Relaxed structures: LaRu4As12

In LaRu4As12, one As atom in 24 was replaced by Sn or Pb. All runs used one cell of 34 atoms, in which the atoms and the lattice relaxed.

LaRu4As12 (Im-3), relaxed in r2SCAN:
{"group": "Im-3", "cell": {"a": 8.545}, "sites": [["As", "24g", 0, 0.3503, 0.15], ["La", "2a", 0, 0, 0], ["Ru", "8c", 0.25, 0.25, 0.25]]}

LaRu4As12 (Im-3), relaxed in HSE06:
{"group": "Im-3", "cell": {"a": 8.489}, "sites": [["As", "24g", 0, 0.3514, 0.15], ["La", "2a", 0, 0, 0], ["Ru", "8c", 0.25, 0.25, 0.25]]}

Sn substituting for As in LaRu4As12 (Im-3), 1 in 24, relaxed in r2SCAN:
34
Lattice="-8.5949 0.0073 0 0.0074 -8.5596 0 0 0 8.5971" pbc="T T T"
As -5.717 -7.279 0
Sn -3.094 -7.25 0
As -3.001 -1.418 0
As -5.576 -1.312 0
La -8.537 -0.056 0
As -0.004 -5.566 1.302
As -5.581 -4.28 1.297
As -3.015 -4.301 1.306
As -8.59 -2.989 1.288
Ru -6.436 -2.129 2.15
Ru -6.464 -6.405 2.172
Ru -2.144 -2.14 2.155
Ru -2.113 -6.375 2.252
As -1.27 -8.549 3.025
As -4.293 -7.269 2.997
As -4.289 -1.277 3.01
As -7.305 0.005 3.015
As -7.269 -5.531 4.299
As -1.209 -5.502 4.299
La -4.325 -4.272 4.299
As -7.29 -2.969 4.299
As -1.265 -2.968 4.299
As -1.27 -8.549 5.572
As -4.293 -7.269 5.6
As -4.289 -1.277 5.587
As -7.305 0.005 5.582
Ru -2.113 -6.375 6.345
Ru -6.464 -6.405 6.425
Ru -6.436 -2.129 6.448
Ru -2.144 -2.14 6.442
As -0.004 -5.566 7.295
As -5.581 -4.28 7.3
As -3.015 -4.301 7.291
As -8.59 -2.989 7.309

Sn substituting for As in LaRu4As12 (Im-3), 1 in 24, relaxed in PBEsol:
34
Lattice="-8.5378 0.0092 0 0.0092 -8.5059 0 0 0 8.5469" pbc="T T T"
As -5.688 -7.224 0
Sn -3.064 -7.212 0
As -2.979 -1.42 0
As -5.545 -1.31 0
La -8.492 -0.057 0
As -0.003 -5.537 1.3
As -5.551 -4.252 1.293
As -2.984 -4.27 1.302
As -8.532 -2.965 1.29
Ru -6.393 -2.114 2.136
Ru -2.128 -2.127 2.145
Ru -6.418 -6.364 2.157
Ru -2.1 -6.333 2.239
As -1.271 -8.494 3
As -4.264 -7.215 2.973
As -4.259 -1.272 2.984
As -7.248 0.006 2.992
As -7.211 -5.502 4.273
As -1.2 -5.471 4.273
La -4.289 -4.244 4.273
As -7.234 -2.939 4.273
As -1.259 -2.935 4.273
As -1.271 -8.494 5.546
As -4.264 -7.215 5.574
As -4.259 -1.272 5.563
As -7.248 0.006 5.555
Ru -2.1 -6.333 6.308
Ru -6.418 -6.364 6.39
Ru -6.393 -2.114 6.411
Ru -2.128 -2.127 6.402
As -0.003 -5.537 7.247
As -2.984 -4.27 7.245
As -5.551 -4.252 7.254
As -8.532 -2.965 7.257

Sn substituting for As in LaRu4As12 (Im-3), 1 in 24, relaxed in HSE06:
34
Lattice="-8.5442 0.0075 0 0.0076 -8.4996 0 0 0 8.5418" pbc="T T T"
As -5.678 -7.227 0
Sn -3.085 -7.212 0
As -2.995 -1.412 0
As -5.528 -1.302 0
La -8.474 -0.073 0
As -0.001 -5.514 1.291
As -2.998 -4.266 1.28
As -5.549 -4.249 1.276
As -8.538 -2.978 1.282
Ru -6.399 -2.112 2.134
Ru -2.129 -2.13 2.145
Ru -6.426 -6.359 2.158
Ru -2.097 -6.329 2.235
As -1.263 -8.488 3.016
As -4.27 -7.225 2.975
As -4.263 -1.258 2.99
As -7.265 0.007 3.005
As -7.233 -5.493 4.271
As -1.185 -5.471 4.271
La -4.317 -4.228 4.271
As -7.26 -2.943 4.271
As -1.246 -2.945 4.271
As -1.263 -8.488 5.526
As -7.265 0.007 5.537
As -4.27 -7.225 5.567
As -4.263 -1.258 5.552
Ru -2.097 -6.329 6.306
Ru -6.426 -6.359 6.384
Ru -6.399 -2.112 6.407
Ru -2.129 -2.13 6.397
As -0.001 -5.514 7.251
As -2.998 -4.266 7.262
As -5.549 -4.249 7.266
As -8.538 -2.978 7.26

Pb substituting for As in LaRu4As12 (Im-3), 1 in 24, relaxed in r2SCAN:
34
Lattice="-8.6098 0.0034 0 0.0034 -8.5744 0 0 0 8.6165" pbc="T T T"
As -5.789 -7.301 0
Pb -3.095 -7.27 0
As -3.011 -1.509 0
As -5.592 -1.322 0
La -8.542 -0.107 0
As -0.01 -5.581 1.309
As -5.592 -4.288 1.304
As -3.024 -4.312 1.332
As -8.602 -3 1.293
Ru -6.477 -6.417 2.174
Ru -6.447 -2.133 2.154
Ru -2.149 -2.134 2.156
Ru -2.113 -6.371 2.298
As -7.313 -8.57 3.02
As -1.266 -8.559 3.036
As -4.309 -7.278 3.023
As -4.299 -1.278 3.018
As -7.271 -5.534 4.308
As -1.197 -5.488 4.308
La -4.346 -4.262 4.308
As -7.297 -2.97 4.308
As -1.264 -2.964 4.308
As -7.313 -8.57 5.597
As -1.266 -8.559 5.58
As -4.309 -7.278 5.593
As -4.299 -1.278 5.598
Ru -2.113 -6.371 6.318
Ru -6.477 -6.417 6.442
Ru -6.447 -2.133 6.462
Ru -2.149 -2.134 6.46
As -0.01 -5.581 7.308
As -5.592 -4.288 7.313
As -3.024 -4.312 7.285
As -8.602 -3 7.323

Pb substituting for As in LaRu4As12 (Im-3), 1 in 24, relaxed in PBEsol:
34
Lattice="-8.5512 0.0064 0 0.0064 -8.5195 0 0 0 8.5658" pbc="T T T"
As -5.762 -7.244 0
Pb -3.07 -7.238 0
As -2.992 -1.505 0
As -5.561 -1.319 0
La -8.501 -0.106 0
As -0.007 -5.551 1.306
As -5.559 -4.257 1.3
As -2.991 -4.28 1.323
As -8.543 -2.974 1.296
Ru -6.402 -2.117 2.141
Ru -2.131 -2.122 2.148
Ru -6.428 -6.373 2.16
Ru -2.098 -6.329 2.281
As -7.25 -8.512 2.997
As -1.268 -8.503 3.011
As -4.276 -7.222 2.996
As -4.267 -1.272 2.992
As -7.211 -5.503 4.283
As -1.186 -5.457 4.283
La -4.306 -4.233 4.283
As -7.239 -2.939 4.283
As -1.257 -2.93 4.283
As -7.25 -8.512 5.569
As -1.268 -8.503 5.555
As -4.276 -7.222 5.569
As -4.267 -1.272 5.574
Ru -2.098 -6.329 6.285
Ru -6.428 -6.373 6.406
Ru -6.402 -2.117 6.425
Ru -2.131 -2.122 6.417
As -2.991 -4.28 7.242
As -0.007 -5.551 7.26
As -5.559 -4.257 7.266
As -8.543 -2.974 7.27

Pb substituting for As in LaRu4As12 (Im-3), 1 in 24, relaxed in HSE06:
34
Lattice="-8.5563 0.0024 0 0.0024 -8.5112 0 0 0 8.5632" pbc="T T T"
As -5.731 -7.243 0
Pb -3.085 -7.235 0
As -3.006 -1.524 0
As -5.543 -1.318 0
La -8.463 -0.111 0
As -0.006 -5.528 1.296
As -5.56 -4.257 1.284
As -3.008 -4.278 1.304
As -8.549 -2.985 1.284
Ru -6.41 -2.115 2.14
Ru -2.136 -2.12 2.144
Ru -6.439 -6.368 2.165
Ru -2.096 -6.327 2.275
As -7.272 -8.504 3.011
As -1.258 -8.496 3.026
As -4.285 -7.227 2.999
As -4.273 -1.258 3
As -7.238 -5.494 4.282
As -1.189 -5.456 4.282
La -4.335 -4.223 4.282
As -7.266 -2.944 4.282
As -1.252 -2.94 4.282
As -1.258 -8.496 5.537
As -7.272 -8.504 5.553
As -4.285 -7.227 5.565
As -4.273 -1.258 5.564
Ru -2.096 -6.327 6.288
Ru -6.439 -6.368 6.399
Ru -6.41 -2.115 6.424
Ru -2.136 -2.12 6.419
As -0.006 -5.528 7.268
As -5.56 -4.257 7.279
As -3.008 -4.278 7.259
As -8.549 -2.985 7.279
